Crystal record: ZrTiZn (I4mm)

This crystal was built from ZrTiPd (I4mm) by replacing Pd by Zn.

The geometry is from r2SCAN (our DFT code, 500 eV cutoff) under symmetry constraints. Values from PBEsol (our DFT code) follow a separate relaxation.

Computing times, on virtual CPUs of a shared AMD EPYC server
Method | k-points | One run
r2SCAN (our DFT code) | 12×12×12 | 48 s on 1 CPU
PBEsol (our DFT code) | 12×12×12 | 31 s on 1 CPU
TASK (VASP) | 12×12×12 | not given
MS2 (GPAW) | 12×12×12 | not given
HSE06 (our DFT code) | 10×10×10 | 46 s on 4 CPUs
HISS+SOC (our DFT code) | 10×10×10 | 1.8 min on 12 CPUs
One run is the wall time to compute the 3-atom cell from scratch, at fixed geometry with those k-points, plus any analysis of its bands, orbitals and charges, which differs between methods.

The plasma energy is the unscreened one, from the bands' slopes on the Fermi surface, which was sampled on a fine grid of its own, and not on the k-mesh. It is not the plasmon's energy, which is shifted by transitions between bands. Among metals that have been measured, Drude fits to optical data mostly come within 10% of such values for simple and noble metals. They are up to about 40% lower for transition metals and their compounds, and lower still for strongly correlated ones. The mean over directions is a root mean square. The product ρλ of resistivity and mean free path follows from the Fermi surface alone, which was sampled on a fine grid of its own, and not on the k-mesh. It assumes one mean free path λ for all electrons, and gives neither ρ nor λ by itself. The smaller it is, the less resistivity a thin film's or wire's surfaces add. As a guide to real films it is rough: among metals that have been measured, fits to resistivity against thickness match it for some, and are larger for most, at times tenfold. The mean over directions is a harmonic one, and can be far from the value in any one direction: here the values in the basal plane and along c differ by a factor of up to 1.7.

The crystal is tetragonal (I4mm). Its primitive cell in extended XYZ format, in Å:
3
Lattice="0 -3.1652 0 -3.1652 0 0 1.5826 -1.5826 -5.4635" pbc="T T T"
Ti -1.583 -1.583 -1.961
Zr -1.583 -1.583 -5.445
Zn 0 -3.165 -3.528

At 0 K, PBEsol finds an imaginary vibration in a supercell of 192 atoms, which may only come from too few k-points, though PBEsol in the program GPAW finds no imaginary vibration at the zone centre.

Method | Formation energy (eV/atom) | Volume per atom (Å³) | Drude plasma energy (mean over directions), in eV | Resistivity times mean free path, ρλ (mean over directions), in 10⁻¹⁶ Ω m²
r2SCAN | −0.173 | 18.25 | 3.79 | 11.9
PBEsol | −0.149 | 17.70 | 4.01 | 9.9

It has no band gap in r2SCAN, and the states at the Fermi level are mainly Ti d and Zr d. It has none in HSE06 or HISS+SOC either.